Relaxed structures: Hf2TiC3

Films of Hf2TiC3 with (110) faces were cut to different thicknesses. Each has the bulk's composition, and bare surfaces. Indices refer to the conventional cell of the ordered crystal (I4/mmm). On the cubic axes of the simpler crystal in which Ti and Hf aren't told apart, (110) is of the type {100}. The in-plane lattice was held at the bulk's, and all atoms relaxed.

The (110) surface of Hf2TiC3 (I4/mmm), 4.5 Å film, relaxed in r2SCAN:
12
Lattice="4.5587 0 0 -2.2793 6.8057 0 0 0 15.2616" pbc="T T F"
C 0 2.227 6.519
Hf 2.279 2.247 6.525
Hf 0 4.559 6.525
C 2.279 4.579 6.519
C 2.279 0 6.589
Ti 0 0 6.655
Ti 2.279 0 8.607
C 0 0 8.673
Hf 0 2.247 8.736
C 2.279 2.227 8.742
C 0 4.579 8.742
Hf 2.279 4.559 8.736

The (110) surface of Hf2TiC3 (I4/mmm), 4.5 Å film, relaxed in PBEsol:
12
Lattice="4.5248 0 0 -2.2624 6.7535 0 0 0 15.2616" pbc="T T F"
C 0 2.208 6.516
Hf 2.262 2.23 6.53
Hf 0 4.523 6.53
C 2.262 4.546 6.516
C 2.262 0 6.581
Ti 0 0 6.655
Ti 2.262 0 8.606
C 0 0 8.68
Hf 0 2.23 8.732
C 2.262 2.208 8.745
C 0 4.546 8.745
Hf 2.262 4.523 8.732

The (110) surface of Hf2TiC3 (I4/mmm), 6.8 Å film, relaxed in r2SCAN:
18
Lattice="4.5587 0 0 -2.2793 6.8057 0 0 0 17.5231" pbc="T T F"
C 0 2.206 6.477
Hf 2.279 2.226 6.534
Hf 0 4.58 6.534
C 2.279 4.6 6.477
C 2.279 0 6.585
Ti 0 0 6.673
C 0 0 8.762
Ti 2.279 0 8.762
C 2.279 2.235 8.762
Hf 0 2.259 8.762
Hf 2.279 4.546 8.762
C 0 4.57 8.762
Ti 0 0 10.851
C 2.279 0 10.938
C 0 2.206 11.047
Hf 2.279 2.226 10.989
Hf 0 4.58 10.989
C 2.279 4.6 11.047

The (110) surface of Hf2TiC3 (I4/mmm), 6.8 Å film, relaxed in PBEsol:
18
Lattice="4.5248 0 0 -2.2624 6.7535 0 0 0 17.5231" pbc="T T F"
C 0 2.189 6.48
Hf 2.262 2.214 6.547
Hf 0 4.54 6.547
C 2.262 4.564 6.48
C 2.262 0 6.587
Ti 0 0 6.684
C 0 0 8.762
Ti 2.262 0 8.762
Hf 0 2.242 8.762
C 2.262 2.216 8.762
C 0 4.538 8.762
Hf 2.262 4.512 8.762
Ti 0 0 10.839
C 2.262 0 10.936
C 0 2.189 11.043
Hf 2.262 2.214 10.976
Hf 0 4.54 10.976
C 2.262 4.564 11.043

The (110) surface of Hf2TiC3 (I4/mmm), 9.0 Å film, relaxed in r2SCAN:
24
Lattice="4.5587 0 0 -2.2793 6.8057 0 0 0 19.7847" pbc="T T F"
C 0 2.204 6.453
Hf 2.279 2.226 6.518
Hf 0 4.579 6.518
C 2.279 4.601 6.453
C 2.279 0 6.575
Ti 0 0 6.68
C 2.279 2.229 8.74
C 0 4.577 8.74
C 0 0 8.771
Ti 2.279 0 8.773
Hf 0 2.246 8.767
Hf 2.279 4.56 8.767
Ti 0 0 11.012
C 2.279 0 11.014
C 0 2.229 11.045
Hf 2.279 2.246 11.017
Hf 0 4.56 11.017
C 2.279 4.577 11.045
Ti 2.279 0 13.105
C 0 0 13.209
Hf 0 2.226 13.267
C 2.279 2.204 13.332
C 0 4.601 13.332
Hf 2.279 4.579 13.267

The (110) surface of Hf2TiC3 (I4/mmm), 9.0 Å film, relaxed in PBEsol:
24
Lattice="4.5248 0 0 -2.2624 6.7535 0 0 0 19.7847" pbc="T T F"
C 0 2.187 6.464
Hf 2.262 2.214 6.542
Hf 0 4.54 6.542
C 2.262 4.567 6.464
C 2.262 0 6.585
Ti 0 0 6.704
C 2.262 2.211 8.749
C 0 4.543 8.749
C 0 0 8.787
Ti 2.262 0 8.788
Hf 0 2.231 8.776
Hf 2.262 4.522 8.776
Ti 0 0 10.997
C 2.262 0 10.998
C 0 2.211 11.036
Hf 2.262 2.231 11.008
Hf 0 4.522 11.008
C 2.262 4.543 11.036
Ti 2.262 0 13.081
C 0 0 13.199
Hf 0 2.214 13.242
Hf 2.262 4.54 13.242
C 2.262 2.187 13.32
C 0 4.567 13.32

The (110) surface of Hf2TiC3 (I4/mmm), 11.3 Å film, relaxed in r2SCAN:
30
Lattice="4.5587 0 0 -2.2793 6.8057 0 0 0 22.0462" pbc="T T F"
C 0 2.202 6.445
C 2.279 4.604 6.445
Hf 2.279 2.225 6.507
Hf 0 4.581 6.507
C 2.279 0 6.57
Ti 0 0 6.673
C 2.279 2.229 8.723
C 0 4.576 8.723
C 0 0 8.759
Ti 2.279 0 8.773
Hf 0 2.247 8.758
Hf 2.279 4.558 8.758
Ti 0 0 11.023
C 2.279 0 11.023
C 0 2.217 11.023
Hf 2.279 2.23 11.023
Hf 0 4.575 11.023
C 2.279 4.588 11.023
C 0 0 13.287
Ti 2.279 0 13.273
Hf 0 2.247 13.288
C 2.279 2.229 13.323
C 0 4.576 13.323
Hf 2.279 4.558 13.288
Ti 0 0 15.373
C 2.279 0 15.476
Hf 2.279 2.225 15.539
Hf 0 4.581 15.539
C 0 2.202 15.601
C 2.279 4.604 15.601

The (110) surface of Hf2TiC3 (I4/mmm), 11.3 Å film, relaxed in PBEsol:
30
Lattice="4.5248 0 0 -2.2624 6.7535 0 0 0 22.0462" pbc="T T F"
C 0 2.185 6.464
Hf 2.262 2.212 6.537
Hf 0 4.541 6.537
C 2.262 4.569 6.464
C 2.262 0 6.587
Ti 0 0 6.702
C 2.262 2.21 8.739
C 0 4.543 8.739
C 0 0 8.781
Ti 2.262 0 8.797
Hf 0 2.232 8.775
Hf 2.262 4.522 8.775
Ti 0 0 11.023
C 2.262 0 11.023
C 0 2.202 11.023
Hf 2.262 2.219 11.023
Hf 0 4.535 11.023
C 2.262 4.552 11.023
Ti 2.262 0 13.249
C 0 0 13.266
Hf 0 2.232 13.271
C 2.262 2.21 13.308
C 0 4.543 13.308
Hf 2.262 4.522 13.271
Ti 0 0 15.344
C 2.262 0 15.46
Hf 2.262 2.212 15.509
Hf 0 4.541 15.509
C 0 2.185 15.583
C 2.262 4.569 15.583
